Relaxed structures: Ti2BiSb3

Biaxial strain was applied to Ti2BiSb3 in the (001) plane. Positive strain is tensile. Indices refer to the conventional cell of the ordered crystal (Fmm2). On the tetragonal axes of the simpler crystal in which Sb and Bi aren't told apart, (001) is of the type {110}. The atoms and the rest of the lattice relaxed, so that the only stress is the imposed one.

Ti2BiSb3 (Fmm2), relaxed in PBEsol (VASP):
{"group": "Fmm2", "cell": {"a": 5.744, "b": 9.549, "c": 9.443}, "sites": [["Bi", "4a", 0, 0, 0.0988], ["Sb", "4a", 0, 0, 0.4094], ["Sb", "8c", 0, 0.1532, 0.7507], ["Ti", "8b", 0.25, 0.25, 0.4999]]}

Ti2BiSb3 (Fmm2), relaxed in GAM (VASP):
{"group": "Fmm2", "cell": {"a": 5.718, "b": 9.68, "c": 9.534}, "sites": [["Bi", "4a", 0, 0, 0.9006], ["Sb", "4a", 0, 0, 0.5883], ["Sb", "8c", 0, 0.1544, 0.2498], ["Ti", "8b", 0.25, 0.25, 0.0009]]}

Ti2BiSb3 (Fmm2), relaxed in vdW-DF (SIESTA):
{"group": "Fmm2", "cell": {"a": 6.029, "b": 9.926, "c": 9.793}, "sites": [["Bi", "4a", 0, 0, 0.9007], ["Sb", "4a", 0, 0, 0.5903], ["Sb", "8c", 0, 0.153, 0.2495], ["Ti", "8b", 0.25, 0.25, 0.0002]]}

Ti2BiSb3 (Fmm2), -0.5% biaxial strain in the (001) plane, relaxed in r2SCAN (VASP):
{"group": "Fmm2", "cell": {"a": 5.808, "b": 9.595, "c": 9.556}, "sites": [["Bi", "4a", 0, 0, 0.9], ["Sb", "4a", 0, 0, 0.592], ["Sb", "8c", 0, 0.1521, 0.2493], ["Ti", "8b", 0.25, 0.25, 0.4999]]}

Ti2BiSb3 (Fmm2), -0.5% biaxial strain in the (001) plane, relaxed in PBEsol (VASP):
{"group": "Fmm2", "cell": {"a": 5.716, "b": 9.501, "c": 9.472}, "sites": [["Bi", "4a", 0, 0, 0.0991], ["Sb", "4a", 0, 0, 0.4091], ["Sb", "8c", 0, 0.1535, 0.7508], ["Ti", "8b", 0.25, 0.25, 0.4999]]}

Ti2BiSb3 (Fmm2), -0.5% biaxial strain in the (001) plane, relaxed in GAM (VASP):
{"group": "Fmm2", "cell": {"a": 5.689, "b": 9.634, "c": 9.552}, "sites": [["Bi", "4a", 0, 0, 0.9005], ["Sb", "4a", 0, 0, 0.5885], ["Sb", "8c", 0, 0.1545, 0.2498], ["Ti", "8b", 0.25, 0.25, 0.0009]]}

Ti2BiSb3 (Fmm2), -0.5% biaxial strain in the (001) plane, relaxed in vdW-DF (SIESTA):
{"group": "Fmm2", "cell": {"a": 5.999, "b": 9.879, "c": 9.822}, "sites": [["Bi", "4a", 0, 0, 0.9004], ["Sb", "4a", 0, 0, 0.5905], ["Sb", "8c", 0, 0.1532, 0.2495], ["Ti", "8b", 0.25, 0.25, 0.0002]]}

Ti2BiSb3 (Fmm2), +0.5% biaxial strain in the (001) plane, relaxed in r2SCAN (VASP):
{"group": "Fmm2", "cell": {"a": 5.866, "b": 9.691, "c": 9.497}, "sites": [["Bi", "4a", 0, 0, 0.0994], ["Sb", "4a", 0, 0, 0.4087], ["Sb", "8c", 0, 0.1516, 0.7506], ["Ti", "8b", 0.25, 0.25, 0.0001]]}

Ti2BiSb3 (Fmm2), +0.5% biaxial strain in the (001) plane, relaxed in PBEsol (VASP):
{"group": "Fmm2", "cell": {"a": 5.773, "b": 9.597, "c": 9.414}, "sites": [["Bi", "4a", 0, 0, 0.0985], ["Sb", "4a", 0, 0, 0.4098], ["Sb", "8c", 0, 0.153, 0.7507], ["Ti", "8b", 0.25, 0.25, 0.5]]}

Ti2BiSb3 (Fmm2), +0.5% biaxial strain in the (001) plane, relaxed in GAM (VASP):
{"group": "Fmm2", "cell": {"a": 5.747, "b": 9.731, "c": 9.517}, "sites": [["Bi", "4a", 0, 0, 0.0992], ["Sb", "4a", 0, 0, 0.412], ["Sb", "8c", 0, 0.1543, 0.7501], ["Ti", "8b", 0.25, 0.25, 0.4991]]}

Ti2BiSb3 (Fmm2), +0.5% biaxial strain in the (001) plane, relaxed in vdW-DF (SIESTA):
{"group": "Fmm2", "cell": {"a": 6.059, "b": 9.978, "c": 9.762}, "sites": [["Bi", "4a", 0, 0, 0.099], ["Sb", "4a", 0, 0, 0.4099], ["Sb", "8c", 0, 0.1528, 0.7505], ["Ti", "8b", 0.25, 0.25, 0.4998]]}

Ti2BiSb3 (Fmm2), +1% biaxial strain in the (001) plane, relaxed in r2SCAN (VASP):
{"group": "Fmm2", "cell": {"a": 5.895, "b": 9.739, "c": 9.468}, "sites": [["Bi", "4a", 0, 0, 0.9008], ["Sb", "4a", 0, 0, 0.5909], ["Sb", "8c", 0, 0.1513, 0.2494], ["Ti", "8b", 0.25, 0.25, 0.4999]]}

Ti2BiSb3 (Fmm2), +1% biaxial strain in the (001) plane, relaxed in PBEsol (VASP):
{"group": "Fmm2", "cell": {"a": 5.802, "b": 9.645, "c": 9.387}, "sites": [["Bi", "4a", 0, 0, 0.0982], ["Sb", "4a", 0, 0, 0.4101], ["Sb", "8c", 0, 0.1527, 0.7507], ["Ti", "8b", 0.25, 0.25, 0.5]]}

Ti2BiSb3 (Fmm2), +1% biaxial strain in the (001) plane, relaxed in GAM (VASP):
{"group": "Fmm2", "cell": {"a": 5.775, "b": 9.779, "c": 9.5}, "sites": [["Bi", "4a", 0, 0, 0.901], ["Sb", "4a", 0, 0, 0.5878], ["Sb", "8c", 0, 0.1542, 0.25], ["Ti", "8b", 0.25, 0.25, 0.0009]]}

Ti2BiSb3 (Fmm2), +1% biaxial strain in the (001) plane, relaxed in vdW-DF (SIESTA):
{"group": "Fmm2", "cell": {"a": 6.089, "b": 10.028, "c": 9.733}, "sites": [["Bi", "4a", 0, 0, 0.9012], ["Sb", "4a", 0, 0, 0.5898], ["Sb", "8c", 0, 0.1527, 0.2495], ["Ti", "8b", 0.25, 0.25, 0.0002]]}

Ti2BiSb3 (Fmm2), +1% biaxial strain in the (001) plane, other dimensions held, relaxed in r2SCAN (VASP):
{"group": "Fmm2", "cell": {"a": 5.895, "b": 9.739, "c": 9.526}, "sites": [["Bi", "4a", 0, 0, 0.9005], ["Sb", "4a", 0, 0, 0.5912], ["Sb", "8c", 0, 0.1514, 0.2494], ["Ti", "8b", 0.25, 0.25, 0.5]]}

Ti2BiSb3 (Fmm2), +1% biaxial strain in the (001) plane, other dimensions held, relaxed in PBEsol (VASP):
{"group": "Fmm2", "cell": {"a": 5.802, "b": 9.645, "c": 9.443}, "sites": [["Bi", "4a", 0, 0, 0.0986], ["Sb", "4a", 0, 0, 0.4099], ["Sb", "8c", 0, 0.1529, 0.7506], ["Ti", "8b", 0.25, 0.25, 0.4999]]}

Ti2BiSb3 (Fmm2), +1% biaxial strain in the (001) plane, other dimensions held, relaxed in GAM (VASP):
{"group": "Fmm2", "cell": {"a": 5.775, "b": 9.779, "c": 9.533}, "sites": [["Bi", "4a", 0, 0, 0.9009], ["Sb", "4a", 0, 0, 0.5879], ["Sb", "8c", 0, 0.1543, 0.2499], ["Ti", "8b", 0.25, 0.25, 0.0009]]}

Ti2BiSb3 (Fmm2), +1% biaxial strain in the (001) plane, other dimensions held, relaxed in vdW-DF (SIESTA):
{"group": "Fmm2", "cell": {"a": 6.089, "b": 10.028, "c": 9.792}, "sites": [["Bi", "4a", 0, 0, 0.9009], ["Sb", "4a", 0, 0, 0.59], ["Sb", "8c", 0, 0.1527, 0.2496], ["Ti", "8b", 0.25, 0.25, 0.0002]]}
